Relaxed structures from a DFT study of Nb on Mo's site in MoTe2 (P63/mmc)

They can include metastable forms and reference structures, such as a clean host or a free molecule. Learned potentials proposed many of the starting structures, and made any amorphous part.

A periodic cell (Mo17NbTe36, charge -1), relaxed in r2SCAN+rVV10:
54
Lattice="10.6266 0 0 5.3133 9.2029 0 0 0 14.1809" pbc="T T T"
Te 1.809 1.009 1.717
Te 5.319 1.024 1.741
Te 8.827 1.009 1.722
Te 10.63 4.131 1.72
Te 12.399 7.165 1.74
Te 3.539 4.091 1.762
Te 7.093 4.092 1.756
Te 5.317 7.169 1.76
Te 8.862 7.164 1.752
Mo 3.554 2.027 3.54
Mo 7.068 2.035 3.54
Nb 10.627 2.041 3.54
Mo 5.315 5.112 3.54
Mo 8.859 5.124 3.54
Mo 12.387 5.135 3.54
Mo 7.098 8.181 3.54
Mo 10.631 8.182 3.541
Mo 14.148 8.173 3.54
Te 5.319 1.024 5.34
Te 3.539 4.091 5.318
Te 7.094 4.091 5.323
Te 5.317 7.169 5.32
Te 8.862 7.164 5.328
Te 12.4 7.164 5.341
Te 1.808 1.009 5.363
Te 8.828 1.008 5.358
Te 10.631 4.13 5.36
Te 3.542 2.046 8.839
Te 7.083 2.045 8.839
Te 10.626 2.045 8.838
Te 5.312 5.112 8.837
Te 8.853 5.112 8.839
Te 12.397 5.112 8.839
Te 7.082 8.179 8.839
Te 10.625 8.18 8.838
Te 14.168 8.18 8.839
Mo 1.775 1.027 10.633
Mo 5.317 1.027 10.634
Mo 8.86 1.027 10.634
Mo 3.547 4.095 10.634
Mo 7.087 4.095 10.634
Mo 10.63 4.095 10.634
Mo 5.317 7.16 10.634
Mo 8.859 7.162 10.634
Mo 12.401 7.162 10.634
Te 3.541 2.045 12.429
Te 7.083 2.044 12.429
Te 10.626 2.044 12.43
Te 5.312 5.111 12.431
Te 8.853 5.112 12.429
Te 12.397 5.112 12.428
Te 7.083 8.179 12.428
Te 10.625 8.179 12.429
Te 14.168 8.18 12.428

A periodic cell (Mo17NbTe36, net moment 1 μB), relaxed in r2SCAN+rVV10:
54
Lattice="10.6266 0 0 5.3133 9.2029 0 0 0 14.1809" pbc="T T T"
Te 1.809 1.009 1.717
Te 5.319 1.024 1.741
Te 8.827 1.009 1.722
Te 10.63 4.131 1.72
Te 12.399 7.165 1.74
Te 3.539 4.091 1.762
Te 7.093 4.092 1.756
Te 5.317 7.169 1.76
Te 8.862 7.164 1.752
Mo 3.554 2.027 3.54
Mo 7.068 2.035 3.54
Nb 10.627 2.041 3.54
Mo 5.315 5.112 3.54
Mo 8.859 5.124 3.54
Mo 12.387 5.135 3.54
Mo 7.098 8.181 3.54
Mo 10.631 8.182 3.541
Mo 14.148 8.173 3.54
Te 5.319 1.024 5.34
Te 3.539 4.091 5.318
Te 7.094 4.091 5.323
Te 5.317 7.169 5.32
Te 8.862 7.164 5.328
Te 12.4 7.164 5.341
Te 1.808 1.009 5.363
Te 8.828 1.008 5.358
Te 10.631 4.13 5.36
Te 3.542 2.046 8.839
Te 7.083 2.045 8.839
Te 10.626 2.045 8.838
Te 5.312 5.112 8.837
Te 8.853 5.112 8.839
Te 12.397 5.112 8.839
Te 7.082 8.179 8.839
Te 10.625 8.18 8.838
Te 14.168 8.18 8.839
Mo 1.775 1.027 10.633
Mo 5.317 1.027 10.634
Mo 8.86 1.027 10.634
Mo 3.547 4.095 10.634
Mo 7.087 4.095 10.634
Mo 10.63 4.095 10.634
Mo 5.317 7.16 10.634
Mo 8.859 7.162 10.634
Mo 12.401 7.162 10.634
Te 3.541 2.045 12.429
Te 7.083 2.044 12.429
Te 10.626 2.044 12.43
Te 5.312 5.111 12.431
Te 8.853 5.112 12.429
Te 12.397 5.112 12.428
Te 7.083 8.179 12.428
Te 10.625 8.179 12.429
Te 14.168 8.18 12.428

A periodic cell (Mo37NbTe76, net moment 1 μB), relaxed in r2SCAN+rVV10:
114
Lattice="-12.3977 -9.2029 0 -14.1688 6.1353 0 -7.0844 0 -14.1809" pbc="T T T"
Te -17.672 -8.202 -12.457
Te -19.483 -5.067 -12.456
Te -8.894 1 -12.457
Te -26.554 -5.116 -12.437
Te -23.012 -5.116 -12.428
Te -15.952 -5.12 -12.423
Te -28.32 -2.052 -12.435
Te -14.178 -2.052 -12.435
Te -10.641 -2.055 -12.435
Te -24.787 -2.045 -12.435
Te -21.256 -2.024 -12.435
Te -17.712 -2.026 -12.436
Te -26.574 1.018 -12.435
Te -23.026 1.034 -12.435
Te -19.484 1.039 -12.436
Te -15.939 1.025 -12.439
Te -12.41 1.016 -12.436
Te -21.253 4.104 -12.424
Te -17.695 4.084 -12.434
Nb -19.48 -7.155 -10.639
Mo -15.914 -7.175 -10.637
Mo -28.319 -4.096 -10.637
Mo -24.786 -4.089 -10.639
Mo -21.253 -4.058 -10.639
Mo -17.712 -4.057 -10.639
Mo -14.174 -4.093 -10.637
Mo -26.554 -1.025 -10.637
Mo -23.025 -1.006 -10.638
Mo -19.481 -1.002 -10.639
Mo -15.938 -1.013 -10.638
Mo -12.41 -1.028 -10.638
Mo -8.879 -1.035 -10.638
Mo -24.805 2.04 -10.637
Mo -17.704 2.043 -10.637
Mo -14.173 2.045 -10.639
Mo -10.649 2.035 -10.639
Mo -21.253 2.056 -10.636
Mo -19.455 5.104 -10.637
Te -23.013 -5.115 -8.85
Te -15.953 -5.119 -8.852
Te -17.674 -8.2 -8.818
Te -19.484 -5.067 -8.822
Te -12.404 -5.117 -8.839
Te -28.322 -2.052 -8.84
Te -14.178 -2.051 -8.839
Te -10.641 -2.053 -8.841
Te -24.786 -2.046 -8.84
Te -21.256 -2.024 -8.841
Te -17.713 -2.025 -8.841
Te -23.026 1.034 -8.839
Te -19.483 1.036 -8.838
Te -15.938 1.025 -8.836
Te -12.409 1.016 -8.84
Te -8.893 1.002 -8.821
Te -21.253 4.106 -8.849
Te -17.696 4.085 -8.84
Te -14.155 4.087 -8.84
Te -19.481 -7.157 -5.347
Te -15.937 -7.157 -5.344
Te -12.397 -7.158 -5.342
Te -24.795 -4.09 -5.344
Te -21.254 -4.088 -5.346
Te -17.709 -4.089 -5.345
Te -14.167 -4.088 -5.343
Te -10.626 -4.091 -5.343
Te -23.024 -1.023 -5.343
Te -19.481 -1.022 -5.346
Te -15.938 -1.023 -5.344
Te -12.395 -1.024 -5.344
Te -8.853 -1.024 -5.344
Te -5.311 -1.023 -5.345
Te -21.253 2.045 -5.344
Te -17.71 2.045 -5.344
Te -14.168 2.046 -5.344
Te -10.626 2.045 -5.346
Te -15.94 5.112 -5.343
Mo -14.17 -8.181 -3.543
Mo -23.026 -5.113 -3.546
Mo -19.483 -5.112 -3.548
Mo -15.94 -5.111 -3.545
Mo -12.398 -5.113 -3.543
Mo -8.855 -5.113 -3.544
Mo -24.796 -2.046 -3.543
Mo -21.254 -2.044 -3.546
Mo -17.712 -2.045 -3.546
Mo -14.169 -2.045 -3.544
Mo -10.626 -2.046 -3.544
Mo -7.084 -2.047 -3.545
Mo -19.482 1.022 -3.546
Mo -15.941 1.022 -3.545
Mo -12.399 1.022 -3.545
Mo -8.856 1.022 -3.547
Mo -5.314 1.023 -3.548
Mo -17.712 4.09 -3.544
Mo -14.17 4.09 -3.544
Te -15.942 -7.155 -1.746
Te -12.397 -7.157 -1.743
Te -24.795 -4.091 -1.745
Te -21.254 -4.089 -1.748
Te -17.712 -4.089 -1.746
Te -14.169 -4.089 -1.744
Te -10.625 -4.09 -1.744
Te -7.083 -4.091 -1.745
Te -23.025 -1.022 -1.745
Te -19.482 -1.021 -1.746
Te -15.941 -1.021 -1.745
Te -12.397 -1.021 -1.746
Te -8.854 -1.021 -1.747
Te -5.313 -1.02 -1.746
Te -17.711 2.046 -1.746
Te -14.169 2.046 -1.746
Te -10.626 2.046 -1.747
Te -7.084 2.047 -1.749
Te -15.94 5.113 -1.745

A periodic cell (Mo37NbTe76, charge -1), relaxed in r2SCAN+rVV10:
114
Lattice="-12.3977 -9.2029 0 -14.1688 6.1353 0 -7.0844 0 -14.1809" pbc="T T T"
Te -17.675 -8.199 -12.459
Te -19.48 -5.07 -12.459
Te -8.889 1.004 -12.457
Te -26.559 -5.114 -12.433
Te -23.014 -5.114 -12.426
Te -15.946 -5.115 -12.424
Te -10.636 -2.052 -12.435
Te -28.325 -2.049 -12.435
Te -24.788 -2.044 -12.433
Te -21.255 -2.028 -12.435
Te -17.71 -2.03 -12.435
Te -14.174 -2.048 -12.433
Te -26.571 1.02 -12.433
Te -23.026 1.032 -12.433
Te -19.483 1.034 -12.433
Te -15.94 1.025 -12.436
Te -12.408 1.02 -12.434
Te -21.252 4.102 -12.424
Te -17.7 4.084 -12.433
Nb -19.48 -7.156 -10.638
Mo -15.919 -7.168 -10.638
Mo -28.328 -4.093 -10.637
Mo -24.791 -4.089 -10.638
Mo -21.253 -4.065 -10.638
Mo -17.711 -4.064 -10.637
Mo -14.169 -4.09 -10.636
Mo -26.559 -1.026 -10.637
Mo -23.024 -1.01 -10.637
Mo -19.482 -1.009 -10.638
Mo -15.939 -1.014 -10.637
Mo -12.406 -1.026 -10.637
Mo -8.876 -1.034 -10.637
Mo -24.804 2.043 -10.637
Mo -17.706 2.044 -10.636
Mo -14.174 2.044 -10.637
Mo -10.647 2.037 -10.638
Mo -21.254 2.05 -10.636
Mo -19.462 5.104 -10.637
Te -23.015 -5.114 -8.85
Te -15.947 -5.116 -8.85
Te -17.675 -8.197 -8.815
Te -19.481 -5.07 -8.816
Te -12.401 -5.116 -8.84
Te -10.637 -2.051 -8.841
Te -28.326 -2.049 -8.84
Te -24.787 -2.046 -8.842
Te -21.255 -2.029 -8.841
Te -17.711 -2.03 -8.84
Te -14.174 -2.047 -8.84
Te -23.026 1.032 -8.84
Te -19.483 1.032 -8.84
Te -15.94 1.024 -8.838
Te -12.407 1.019 -8.839
Te -8.89 1.005 -8.818
Te -21.253 4.103 -8.849
Te -17.7 4.086 -8.839
Te -14.16 4.089 -8.842
Te -19.482 -7.157 -5.345
Te -15.938 -7.157 -5.342
Te -12.398 -7.159 -5.341
Te -24.795 -4.089 -5.342
Te -21.255 -4.088 -5.343
Te -17.709 -4.089 -5.343
Te -14.168 -4.089 -5.342
Te -10.627 -4.09 -5.342
Te -23.025 -1.023 -5.342
Te -19.482 -1.022 -5.343
Te -15.939 -1.022 -5.342
Te -12.397 -1.023 -5.343
Te -8.855 -1.024 -5.342
Te -5.313 -1.024 -5.343
Te -21.254 2.045 -5.344
Te -17.711 2.045 -5.343
Te -14.168 2.046 -5.343
Te -10.627 2.046 -5.343
Te -15.941 5.113 -5.342
Mo -14.169 -8.18 -3.543
Mo -23.024 -5.112 -3.545
Mo -19.482 -5.111 -3.548
Mo -15.939 -5.111 -3.546
Mo -12.397 -5.112 -3.545
Mo -8.855 -5.112 -3.547
Mo -24.795 -2.045 -3.544
Mo -21.253 -2.044 -3.545
Mo -17.71 -2.044 -3.546
Mo -14.168 -2.044 -3.545
Mo -10.626 -2.045 -3.546
Mo -7.084 -2.046 -3.545
Mo -19.482 1.023 -3.546
Mo -15.939 1.024 -3.545
Mo -12.397 1.023 -3.546
Mo -8.855 1.023 -3.548
Mo -5.313 1.023 -3.548
Mo -17.711 4.09 -3.545
Mo -14.168 4.09 -3.546
Te -8.855 -1.022 -1.75
Te -7.084 2.046 -1.751
Te -15.942 -7.155 -1.749
Te -12.397 -7.158 -1.746
Te -24.796 -4.092 -1.748
Te -21.253 -4.09 -1.749
Te -17.711 -4.09 -1.749
Te -14.169 -4.089 -1.749
Te -10.625 -4.09 -1.75
Te -7.084 -4.092 -1.749
Te -23.024 -1.021 -1.748
Te -19.481 -1.022 -1.749
Te -15.94 -1.021 -1.748
Te -12.397 -1.022 -1.748
Te -5.314 -1.022 -1.749
Te -17.712 2.046 -1.749
Te -14.168 2.046 -1.748
Te -10.626 2.045 -1.75
Te -15.94 5.112 -1.748

A periodic cell (Mo17NbTe36, net moment 1 μB), relaxed in HSE06:
54
Lattice="10.6266 0 0 5.3133 9.2029 0 0 0 14.1809" pbc="T T T"
Te 1.808 1.008 1.739
Te 8.826 1.009 1.743
Te 10.63 4.13 1.742
Te 5.318 1.024 1.763
Te 3.538 4.09 1.783
Te 7.092 4.091 1.778
Te 5.316 7.168 1.782
Te 8.862 7.164 1.774
Te 12.399 7.165 1.762
Mo 3.554 2.027 3.54
Mo 7.069 2.035 3.54
Nb 10.627 2.042 3.54
Mo 5.315 5.112 3.54
Mo 8.86 5.124 3.54
Mo 12.388 5.135 3.54
Mo 7.099 8.182 3.54
Mo 10.632 8.182 3.541
Mo 14.148 8.174 3.54
Te 1.808 1.009 5.341
Te 5.318 1.023 5.318
Te 8.827 1.008 5.337
Te 3.538 4.091 5.296
Te 7.093 4.091 5.301
Te 10.63 4.13 5.339
Te 5.316 7.168 5.298
Te 8.862 7.163 5.306
Te 12.399 7.164 5.319
Te 3.543 2.046 8.861
Te 7.084 2.046 8.861
Te 10.626 2.046 8.86
Te 5.313 5.113 8.858
Te 8.854 5.113 8.861
Te 12.398 5.113 8.861
Te 7.083 8.18 8.861
Te 10.626 8.181 8.86
Te 14.169 8.181 8.861
Mo 1.775 1.026 10.633
Mo 5.317 1.026 10.634
Mo 8.859 1.026 10.634
Mo 3.547 4.095 10.634
Mo 7.086 4.095 10.634
Mo 10.63 4.094 10.634
Mo 5.316 7.16 10.634
Mo 8.859 7.161 10.634
Mo 12.401 7.161 10.634
Te 3.542 2.045 12.407
Te 7.084 2.045 12.407
Te 10.627 2.045 12.408
Te 5.313 5.112 12.41
Te 8.854 5.113 12.407
Te 12.398 5.113 12.407
Te 7.084 8.18 12.407
Te 10.626 8.179 12.407
Te 14.169 8.18 12.407

A periodic cell (Mo17NbTe36, charge -1), relaxed in HSE06:
54
Lattice="10.6266 0 0 5.3133 9.2029 0 0 0 14.1809" pbc="T T T"
Te 1.808 1.008 1.739
Te 8.826 1.009 1.743
Te 10.63 4.13 1.742
Te 5.318 1.024 1.763
Te 3.538 4.09 1.783
Te 7.092 4.091 1.778
Te 5.316 7.168 1.782
Te 8.862 7.164 1.774
Te 12.399 7.165 1.762
Mo 3.554 2.027 3.54
Mo 7.069 2.035 3.54
Nb 10.627 2.042 3.54
Mo 5.315 5.112 3.54
Mo 8.86 5.124 3.54
Mo 12.388 5.135 3.54
Mo 7.099 8.182 3.54
Mo 10.632 8.182 3.541
Mo 14.148 8.174 3.54
Te 1.808 1.009 5.341
Te 5.318 1.023 5.318
Te 8.827 1.008 5.337
Te 3.538 4.091 5.296
Te 7.093 4.091 5.301
Te 10.63 4.13 5.339
Te 5.316 7.168 5.298
Te 8.862 7.163 5.306
Te 12.399 7.164 5.319
Te 3.543 2.046 8.861
Te 7.084 2.046 8.861
Te 10.626 2.046 8.86
Te 5.313 5.113 8.858
Te 8.854 5.113 8.861
Te 12.398 5.113 8.861
Te 7.083 8.18 8.861
Te 10.626 8.181 8.86
Te 14.169 8.181 8.861
Mo 1.775 1.026 10.633
Mo 5.317 1.026 10.634
Mo 8.859 1.026 10.634
Mo 3.547 4.095 10.634
Mo 7.086 4.095 10.634
Mo 10.63 4.094 10.634
Mo 5.316 7.16 10.634
Mo 8.859 7.161 10.634
Mo 12.401 7.161 10.634
Te 3.542 2.045 12.407
Te 7.084 2.045 12.407
Te 10.627 2.045 12.408
Te 5.313 5.112 12.41
Te 8.854 5.113 12.407
Te 12.398 5.113 12.407
Te 7.084 8.18 12.407
Te 10.626 8.179 12.407
Te 14.169 8.18 12.407

A periodic cell (Mo17NbTe36, net moment 1 μB), relaxed in DD-RSH-CAM:
54
Lattice="10.6266 0 0 5.3133 9.2029 0 0 0 14.1809" pbc="T T T"
Te 1.808 1.009 1.735
Te 8.826 1.009 1.739
Te 10.63 4.13 1.738
Te 5.319 1.024 1.759
Te 3.539 4.091 1.78
Te 7.093 4.091 1.774
Te 5.316 7.168 1.778
Te 8.862 7.164 1.77
Te 12.399 7.165 1.758
Mo 3.554 2.027 3.54
Mo 7.069 2.035 3.54
Nb 10.627 2.042 3.54
Mo 5.315 5.112 3.54
Mo 8.86 5.124 3.54
Mo 12.388 5.135 3.54
Mo 7.098 8.182 3.54
Mo 10.632 8.182 3.541
Mo 14.148 8.174 3.54
Te 1.808 1.009 5.345
Te 5.318 1.024 5.322
Te 8.827 1.008 5.341
Te 3.538 4.091 5.3
Te 7.093 4.091 5.306
Te 10.63 4.13 5.343
Te 5.317 7.169 5.303
Te 8.862 7.163 5.311
Te 12.399 7.164 5.323
Te 3.542 2.046 8.857
Te 7.084 2.046 8.857
Te 10.626 2.046 8.855
Te 5.312 5.113 8.854
Te 8.854 5.112 8.857
Te 12.397 5.112 8.857
Te 7.083 8.179 8.857
Te 10.625 8.181 8.856
Te 14.169 8.18 8.857
Mo 1.775 1.026 10.633
Mo 5.317 1.026 10.634
Mo 8.859 1.026 10.634
Mo 3.547 4.095 10.634
Mo 7.086 4.095 10.634
Mo 10.63 4.094 10.634
Mo 5.316 7.16 10.634
Mo 8.859 7.161 10.634
Mo 12.401 7.161 10.634
Te 3.542 2.045 12.411
Te 7.084 2.045 12.411
Te 10.626 2.044 12.412
Te 5.313 5.112 12.414
Te 8.854 5.112 12.411
Te 12.398 5.112 12.411
Te 7.084 8.179 12.411
Te 10.626 8.179 12.411
Te 14.168 8.18 12.411

A periodic cell (Mo17NbTe36, charge -1), relaxed in DD-RSH-CAM:
54
Lattice="10.6266 0 0 5.3133 9.2029 0 0 0 14.1809" pbc="T T T"
Te 1.808 1.009 1.735
Te 8.826 1.009 1.739
Te 10.63 4.13 1.738
Te 5.319 1.024 1.759
Te 3.539 4.091 1.78
Te 7.093 4.091 1.774
Te 5.316 7.168 1.778
Te 8.862 7.164 1.77
Te 12.399 7.165 1.758
Mo 3.554 2.027 3.54
Mo 7.069 2.035 3.54
Nb 10.627 2.042 3.54
Mo 5.315 5.112 3.54
Mo 8.86 5.124 3.54
Mo 12.388 5.135 3.54
Mo 7.098 8.182 3.54
Mo 10.632 8.182 3.541
Mo 14.148 8.174 3.54
Te 1.808 1.009 5.345
Te 5.318 1.024 5.322
Te 8.827 1.008 5.341
Te 3.538 4.091 5.3
Te 7.093 4.091 5.306
Te 10.63 4.13 5.343
Te 5.317 7.169 5.303
Te 8.862 7.163 5.311
Te 12.399 7.164 5.323
Te 3.542 2.046 8.857
Te 7.084 2.046 8.857
Te 10.626 2.046 8.855
Te 5.312 5.113 8.854
Te 8.854 5.112 8.857
Te 12.397 5.112 8.857
Te 7.083 8.179 8.857
Te 10.625 8.181 8.856
Te 14.169 8.18 8.857
Mo 1.775 1.026 10.633
Mo 5.317 1.026 10.634
Mo 8.859 1.026 10.634
Mo 3.547 4.095 10.634
Mo 7.086 4.095 10.634
Mo 10.63 4.094 10.634
Mo 5.316 7.16 10.634
Mo 8.859 7.161 10.634
Mo 12.401 7.161 10.634
Te 3.542 2.045 12.411
Te 7.084 2.045 12.411
Te 10.626 2.044 12.412
Te 5.313 5.112 12.414
Te 8.854 5.112 12.411
Te 12.398 5.112 12.411
Te 7.084 8.179 12.411
Te 10.626 8.179 12.411
Te 14.168 8.18 12.411
